Tetragonal TiNi4Pt5 from first principles

TiNi4Pt5 was modelled from TiNi4Al5 (P4/mmm) by replacing Al by Pt.

The geometry is from PBEsol (VASP, 500 eV cutoff) under symmetry constraints. Single-point runs followed with mBEEF (VASP). Values from the machine-learned potential PET-OMat-S and r2SCAN (VASP) follow a separate relaxation.

Computing times, on virtual CPUs of a shared Intel Xeon server
Method | k-points | One run
PBEsol (VASP) | 11×11×2 | 3.3 min on 6 CPUs
r2SCAN (VASP) | 11×11×2 | 5.1 min on 16 CPUs
mBEEF (VASP) | 11×11×2 | 6.8 min on 12 CPUs
PET-OMat-S | n/a | under 1 s on 1 CPU
One run is the wall time to compute the 10-atom cell from scratch, at fixed geometry with those k-points, plus any analysis of its bands, orbitals and charges, which differs between methods.

The cell's proportions changed by 24% as it relaxed. mBEEF is a meta-GGA that was fitted to molecules, solids and adsorption together. The density of states is a broadened average over interpolated bands, and can be 20% or more from the value at the Fermi level itself. The spins were started parallel, and another order may lie lower.

The crystal is tetragonal (P4/mmm). Its primitive cell in POSCAR format:
TiNi4Pt5
1.0
-2.7027 0 0
0 -2.7027 0
0 0 18.0888
Pt Ti Ni
5 1 4
Direct
0.5 0.5 0.5
0.5 0.5 0.1063
0.5 0.5 0.8937
0.5 0.5 0.3049
0.5 0.5 0.6951
0 0 0
0 0 0.208
0 0 0.792
0 0 0.4022
0 0 0.5978

At 0 K, PET-OMat-S finds no imaginary vibration at the zone centre.

Property | Method and value
Formation energy (eV/atom) | PBEsol gives −0.279, PET-OMat-S gives −0.276
Spin moment per atom (μB) | PBEsol gives 0.29, r2SCAN gives 0.51, mBEEF gives 0.53
Volume per atom (Å³) | PBEsol gives 13.21, PET-OMat-S gives 13.73
Bulk modulus (GPa) | PET-OMat-S gives 204
Density of states at E_F (states/eV per atom) | PBEsol gives 1.40, r2SCAN gives 0.99, mBEEF gives 0.89

It has no band gap in PBEsol, and the states at the Fermi level are mainly Ni d and Pt d. With 14×14×3 k-points in place of 11×11×2, PBEsol gives a spin moment per atom of 0.32 μB.